Relaxed structures: TaNi14Zn

One point defect at a time was put into TaNi14Zn: Ta-on-Ni antisite (site 2 of 5); Ni vacancy (site 4 of 5). The perfect cell has 32 atoms. Its lattice was held, and the atoms relaxed.

TaNi14Zn (P4/mmm), spin-polarized, relaxed in PBEsol:
{"group": "P4/mmm", "cell": {"a": 4.982, "c": 7.033}, "sites": [["Ni", "1b", 0, 0, 0.5], ["Ni", "1d", 0.5, 0.5, 0.5], ["Ni", "2e", 0, 0.5, 0.5], ["Ni", "2f", 0, 0.5, 0], ["Ni", "8r", 0.2514, 0.2514, 0.2575], ["Ta", "1a", 0, 0, 0], ["Zn", "1c", 0.5, 0.5, 0]]}

A neutral Ta-on-Ni antisite (site 2 of 5) in TaNi14Zn (P4/mmm), 32-atom cell, spin-polarized, relaxed in PBEsol:
{"group": "I4/mmm", "cell": {"a": 7.046, "c": 14.067}, "sites": [["Ni", "2a", 0, 0, 0], ["Ni", "4c", 0, 0.5, 0], ["Ni", "8f", 0.25, 0.25, 0.25], ["Ni", "8h", 0.2456, 0.2456, 0], ["Ni", "16n", 0, 0.2478, 0.1221], ["Ni", "16n", 0, 0.2532, 0.3772], ["Ta", "2b", 0, 0, 0.5], ["Ta", "4d", 0, 0.5, 0.25], ["Zn", "4e", 0, 0, 0.2511]]}

A neutral Ni vacancy (site 4 of 5) in TaNi14Zn (P4/mmm), 32-atom cell, spin-polarized, relaxed in PBEsol:
{"group": "Fmmm", "cell": {"a": 9.965, "b": 9.965, "c": 14.067}, "sites": [["Ni", "4b", 0, 0, 0.5], ["Ni", "8c", 0, 0.25, 0.25], ["Ni", "8d", 0.25, 0, 0.25], ["Ni", "8e", 0.25, 0.25, 0], ["Ni", "8f", 0.25, 0.25, 0.25], ["Ni", "8i", 0, 0, 0.2516], ["Ni", "32p", 0.1236, 0.1254, 0.1303], ["Ni", "32p", 0.1248, 0.1256, 0.3735], ["Ta", "8g", 0.2371, 0, 0], ["Zn", "8h", 0, 0.2396, 0]]}
